Relaxed structures: Ge5Si

Films of Ge5Si with (010) faces were cut to different thicknesses. Hydrogen caps every broken bond. Indices refer to the conventional cell of the ordered crystal (Imm2). On the cubic axes of the simpler crystal in which Si and Ge aren't told apart, (010) is of the type {110}. The in-plane lattice was held at the bulk's, and all atoms relaxed.

The (010) surface of Ge5Si (Imm2), 6.0 Å film, hydrogen-capped, relaxed in PBEsol (GPAW):
10
Lattice="3.9898 0.0006 0 0.0008 5.6351 0 0 0 19.5538" pbc="T T F"
H 1.995 2.273 6.529
H 0.001 4.738 6.565
Ge 0 0.002 7.847
Ge 1.995 1.397 7.826
Ge 1.996 2.864 9.777
Si 0.001 4.226 9.777
Ge 0 0.002 11.707
Ge 1.995 1.397 11.728
H 1.995 2.273 13.024
H 0.001 4.738 12.988

The (010) surface of Ge5Si (Imm2), 12.0 Å film, hydrogen-capped, relaxed in PBEsol (GPAW):
16
Lattice="3.9898 0.0006 0 0.0008 5.6351 0 0 0 25.5374" pbc="T T F"
H 1.995 2.27 6.53
H 0.001 4.735 6.568
Ge 0 0.001 7.85
Ge 1.995 1.395 7.828
Ge 1.996 2.863 9.785
Si 0.001 4.227 9.786
Ge 0.001 5.618 11.744
Ge 1.995 1.412 11.768
Ge 1.995 2.801 13.793
Ge 0.001 4.23 13.769
Ge 0 0.045 15.753
Si 1.995 1.41 15.752
Ge 1.995 2.818 17.688
Ge 0 4.212 17.71
H 1.996 1.918 18.969
H 3.99 5.088 19.008

The (010) surface of Ge5Si (Imm2), 18.0 Å film, hydrogen-capped, relaxed in PBEsol (GPAW):
22
Lattice="3.9898 0.0006 0 0.0008 5.6351 0 0 0 31.5209" pbc="T T F"
H 1.995 2.27 6.53
H 0.001 4.734 6.568
Ge 0 0 7.85
Ge 1.995 1.394 7.828
Ge 1.996 2.862 9.785
Si 0.001 4.226 9.786
Ge 0.001 5.617 11.745
Ge 1.995 1.411 11.77
Ge 1.995 2.8 13.797
Ge 0.001 4.229 13.772
Ge 0 0.044 15.76
Si 1.995 1.41 15.76
Ge 1.995 2.8 17.723
Ge 0.001 4.229 17.748
Ge 1.995 1.411 19.751
Ge 0.001 5.617 19.776
Ge 1.996 2.862 21.736
Si 0.001 4.226 21.735
Ge 0 0 23.671
Ge 1.995 1.394 23.693
H 1.995 2.27 24.991
H 0.001 4.734 24.953
